Relaxed structures: PdFeCl4

In PdFeCl4, one Fe atom in 4 was replaced by Al or Cr. All runs used one cell of 24 atoms, in which the atoms and the lattice relaxed.

PdFeCl4 (I-4), spin-polarized, relaxed in r2SCAN+rVV10 (our DFT code):
{"group": "I-4", "cell": {"a": 6.748, "c": 6.342}, "sites": [["Cl", "8g", 0.1682, 0.194, 0.7727], ["Fe", "2a", 0, 0, 0], ["Pd", "2d", 0, 0.5, 0.75]]}

PdFeCl4 (I-4), spin-polarized, relaxed in TM (VASP):
{"group": "I-4", "cell": {"a": 6.614, "c": 6.338}, "sites": [["Cl", "8g", 0.173, 0.1925, 0.7619], ["Fe", "2a", 0, 0, 0], ["Pd", "2d", 0, 0.5, 0.75]]}

PdFeCl4 (I-4), spin-polarized, relaxed in HSEsol (our DFT code):
{"group": "I-4", "cell": {"a": 6.782, "c": 6.467}, "sites": [["Cl", "8g", 0.1597, 0.2027, 0.767], ["Fe", "2a", 0, 0, 0], ["Pd", "2d", 0, 0.5, 0.75]]}

PdFeCl4 (I-4), spin-polarized, relaxed in HSE06 (our DFT code):
{"group": "I-4", "cell": {"a": 6.983, "c": 6.576}, "sites": [["Cl", "8g", 0.1498, 0.2048, 0.7685], ["Fe", "2a", 0, 0, 0], ["Pd", "2d", 0, 0.5, 0.75]]}

Al substituting for Fe in PdFeCl4 (I-4), 1 in 4, spin-polarized, relaxed in r2SCAN (our DFT code) (doubtful):
{"group": "I-4", "cell": {"a": 10.066, "c": 12.606}, "sites": [["Al", "2a", 0, 0, 0], ["Cl", "8g", 0.0163, 0.8299, 0.1041], ["Cl", "8g", 0.0223, 0.3272, 0.8586], ["Cl", "8g", 0.0262, 0.8266, 0.6079], ["Cl", "8g", 0.0269, 0.3273, 0.3578], ["Fe", "2b", 0, 0, 0.5], ["Fe", "2c", 0, 0.5, 0.25], ["Fe", "2d", 0, 0.5, 0.75], ["Pd", "8g", 0.2472, 0.2498, 0.8759]]}

Al substituting for Fe in PdFeCl4 (I-4), 1 in 4, spin-polarized, relaxed in PBEsol (our DFT code):
{"group": "I-4", "cell": {"a": 10.049, "c": 12.268}, "sites": [["Al", "2a", 0, 0, 0], ["Cl", "8g", 0.0231, 0.8306, 0.1083], ["Cl", "8g", 0.0306, 0.3292, 0.861], ["Cl", "8g", 0.0335, 0.3303, 0.3609], ["Cl", "8g", 0.0355, 0.8293, 0.6102], ["Fe", "2b", 0, 0, 0.5], ["Fe", "2c", 0, 0.5, 0.25], ["Fe", "2d", 0, 0.5, 0.75], ["Pd", "8g", 0.2479, 0.2486, 0.8765]]}

Al substituting for Fe in PdFeCl4 (I-4), 1 in 4, spin-polarized, relaxed in r2SCAN+rVV10 (our DFT code):
{"group": "I-4", "cell": {"a": 9.705, "c": 12.522}, "sites": [["Al", "2a", 0, 0, 0], ["Cl", "8g", 0.0079, 0.8249, 0.1069], ["Cl", "8g", 0.0122, 0.3224, 0.8623], ["Cl", "8g", 0.0153, 0.821, 0.6116], ["Cl", "8g", 0.0167, 0.3209, 0.3601], ["Fe", "2b", 0, 0, 0.5], ["Fe", "2c", 0, 0.5, 0.25], ["Fe", "2d", 0, 0.5, 0.75], ["Pd", "8g", 0.2473, 0.2506, 0.8759]]}

Al substituting for Fe in PdFeCl4 (I-4), 1 in 4, spin-polarized, relaxed in TM (VASP):
{"group": "I-4", "cell": {"a": 9.48, "c": 12.542}, "sites": [["Al", "2a", 0, 0, 0], ["Cl", "8g", 0.0049, 0.8226, 0.1096], ["Cl", "8g", 0.0092, 0.3202, 0.8674], ["Cl", "8g", 0.0115, 0.8185, 0.6166], ["Cl", "8g", 0.0121, 0.3173, 0.364], ["Fe", "2b", 0, 0, 0.5], ["Fe", "2c", 0, 0.5, 0.25], ["Fe", "2d", 0, 0.5, 0.75], ["Pd", "8g", 0.248, 0.251, 0.8764]]}

Al substituting for Fe in PdFeCl4 (I-4), 1 in 4, spin-polarized, relaxed in HSEsol (our DFT code):
{"group": "I-4", "cell": {"a": 10.139, "c": 12.566}, "sites": [["Al", "2a", 0, 0, 0], ["Cl", "8g", 0.0206, 0.8311, 0.1023], ["Cl", "8g", 0.0246, 0.3288, 0.8559], ["Cl", "8g", 0.029, 0.8285, 0.605], ["Cl", "8g", 0.0297, 0.3296, 0.3552], ["Fe", "2b", 0, 0, 0.5], ["Fe", "2c", 0, 0.5, 0.25], ["Fe", "2d", 0, 0.5, 0.75], ["Pd", "8g", 0.247, 0.2491, 0.8761]]}

Al substituting for Fe in PdFeCl4 (I-4), 1 in 4, spin-polarized, relaxed in HSE06 (our DFT code):
{"group": "I-4", "cell": {"a": 10.423, "c": 13.047}, "sites": [["Al", "2a", 0, 0, 0], ["Cl", "8g", 0.0234, 0.8345, 0.0978], ["Cl", "8g", 0.0284, 0.3321, 0.8514], ["Cl", "8g", 0.0321, 0.8321, 0.6009], ["Cl", "8g", 0.033, 0.333, 0.3517], ["Fe", "2b", 0, 0, 0.5], ["Fe", "2c", 0, 0.5, 0.25], ["Fe", "2d", 0, 0.5, 0.75], ["Pd", "8g", 0.2472, 0.2493, 0.8758]]}

Cr substituting for Fe in PdFeCl4 (I-4), 1 in 4, spin-polarized, relaxed in r2SCAN (our DFT code) (doubtful):
{"group": "I-4", "cell": {"a": 9.955, "c": 12.687}, "sites": [["Cl", "8g", 0.0154, 0.3258, 0.8605], ["Cl", "8g", 0.0173, 0.8366, 0.1212], ["Cl", "8g", 0.0267, 0.8234, 0.6066], ["Cl", "8g", 0.0285, 0.328, 0.3597], ["Cr", "2a", 0, 0, 0], ["Fe", "2b", 0, 0, 0.5], ["Fe", "2c", 0, 0.5, 0.25], ["Fe", "2d", 0, 0.5, 0.75], ["Pd", "8g", 0.2427, 0.247, 0.8751]]}

Cr substituting for Fe in PdFeCl4 (I-4), 1 in 4, spin-polarized, relaxed in PBEsol (our DFT code):
{"group": "I-4", "cell": {"a": 9.909, "c": 12.438}, "sites": [["Cl", "8g", 0.0228, 0.3268, 0.8617], ["Cl", "8g", 0.0254, 0.8378, 0.1253], ["Cl", "8g", 0.0329, 0.8245, 0.6076], ["Cl", "8g", 0.0343, 0.33, 0.3619], ["Cr", "2a", 0, 0, 0], ["Fe", "2b", 0, 0, 0.5], ["Fe", "2c", 0, 0.5, 0.25], ["Fe", "2d", 0, 0.5, 0.75], ["Pd", "8g", 0.244, 0.247, 0.8749]]}

Cr substituting for Fe in PdFeCl4 (I-4), 1 in 4, spin-polarized, relaxed in r2SCAN+rVV10 (our DFT code):
{"group": "I-4", "cell": {"a": 9.622, "c": 12.534}, "sites": [["Cl", "8g", 0.0069, 0.3217, 0.8651], ["Cl", "8g", 0.009, 0.831, 0.1234], ["Cl", "8g", 0.017, 0.819, 0.6115], ["Cl", "8g", 0.0187, 0.3229, 0.3638], ["Cr", "2a", 0, 0, 0], ["Fe", "2b", 0, 0, 0.5], ["Fe", "2c", 0, 0.5, 0.25], ["Fe", "2d", 0, 0.5, 0.75], ["Pd", "8g", 0.2433, 0.2473, 0.8755]]}

Cr substituting for Fe in PdFeCl4 (I-4), 1 in 4, spin-polarized, relaxed in TM (VASP):
{"group": "I-4", "cell": {"a": 9.337, "c": 12.681}, "sites": [["Cl", "8g", 0.0085, 0.3172, 0.8701], ["Cl", "8g", 0.0087, 0.8203, 0.1266], ["Cl", "8g", 0.0099, 0.3187, 0.3708], ["Cl", "8g", 0.01, 0.8168, 0.6189], ["Cr", "2a", 0, 0, 0], ["Fe", "2b", 0, 0, 0.5], ["Fe", "2c", 0, 0.5, 0.25], ["Fe", "2d", 0, 0.5, 0.75], ["Pd", "8g", 0.2493, 0.7506, 0.1255]]}

Cr substituting for Fe in PdFeCl4 (I-4), 1 in 4, spin-polarized, relaxed in HSEsol (our DFT code):
{"group": "I-4", "cell": {"a": 10.113, "c": 12.538}, "sites": [["Cl", "8g", 0.0199, 0.3291, 0.8577], ["Cl", "8g", 0.0217, 0.8417, 0.1207], ["Cl", "8g", 0.0321, 0.8273, 0.6038], ["Cl", "8g", 0.0339, 0.332, 0.3575], ["Cr", "2a", 0, 0, 0], ["Fe", "2b", 0, 0, 0.5], ["Fe", "2c", 0, 0.5, 0.25], ["Fe", "2d", 0, 0.5, 0.75], ["Pd", "8g", 0.2422, 0.2466, 0.8747]]}

Cr substituting for Fe in PdFeCl4 (I-4), 1 in 4, spin-polarized, relaxed in HSE06 (our DFT code):
{"group": "I-4", "cell": {"a": 10.474, "c": 12.881}, "sites": [["Cl", "8g", 0.0267, 0.3339, 0.8542], ["Cl", "8g", 0.0273, 0.846, 0.1174], ["Cl", "8g", 0.0368, 0.8328, 0.601], ["Cl", "8g", 0.0381, 0.3367, 0.3543], ["Cr", "2a", 0, 0, 0], ["Fe", "2b", 0, 0, 0.5], ["Fe", "2c", 0, 0.5, 0.25], ["Fe", "2d", 0, 0.5, 0.75], ["Pd", "8g", 0.2435, 0.2471, 0.8743]]}
